Crystal record: BiVO2Se2 (Cmmm)

BiVO2Se2 was derived from BiTaO2Se2 (Cmmm; itself made from NbO2 by substitution) by replacing Ta by V.

Method
The DFT code relaxed the cell in PBE, with the DFT code's soft PAW datasets, plane waves to 420 eV, Gaussian smearing of 0.1 eV. A copy was also relaxed with the machine-learned potential MACE-MPA-0.

Computing times, on virtual CPUs of a shared Intel Xeon (Granite Rapids) server
Method | k-points | One run
PBE | 6×6×12 | 2.7 min on 2 CPUs
MACE-MPA-0 | n/a | under 1 s on 1 CPU
One run is the wall time to compute the 6-atom cell from scratch, at fixed geometry with those k-points, plus any analysis of its bands, orbitals and charges, which differs between methods.

A machine-learned potential finds that this structure, once disturbed, distorts and gains at least 108 meV per atom. The density of states is a broadened average over interpolated bands, and can be 20% or more from the value at the Fermi level itself. Bulk BiVO2Se2 was computed with parallel spins. At its relaxed geometry under PBE, the lower of two antiparallel starts ends within 15 meV per magnetic atom, so the true order is left open.

Structure
The crystal is orthorhombic (Cmmm). Its primitive cell in fractional coordinates:
a, b, c = 6.481, 6.481, 2.935 Å; α, β, γ = 90°, 90°, 67.45°
O 0.3285 0.6715 0
O 0.6715 0.3285 0
Se 0.7396 0.7396 0.5
Se 0.2604 0.2604 0.5
V 0.5 0.5 0.5
Bi 0 0 0

Stability
At 0 K, MACE-MPA-0 finds it unstable, with imaginary vibration at the zone centre (down to 133i cm⁻¹).

Properties
Method | Formation energy (eV/atom) | Spin moment per atom (μB) | Volume per atom (Å³) | Density of states at E_F (states/eV per atom)
PBE | −0.906 | 0.11 | 18.98 | 0.55
MACE-MPA-0 | n/a | n/a | 19.58 | n/a

It has no band gap in PBE, and the states at the Fermi level are mainly Se p and V d.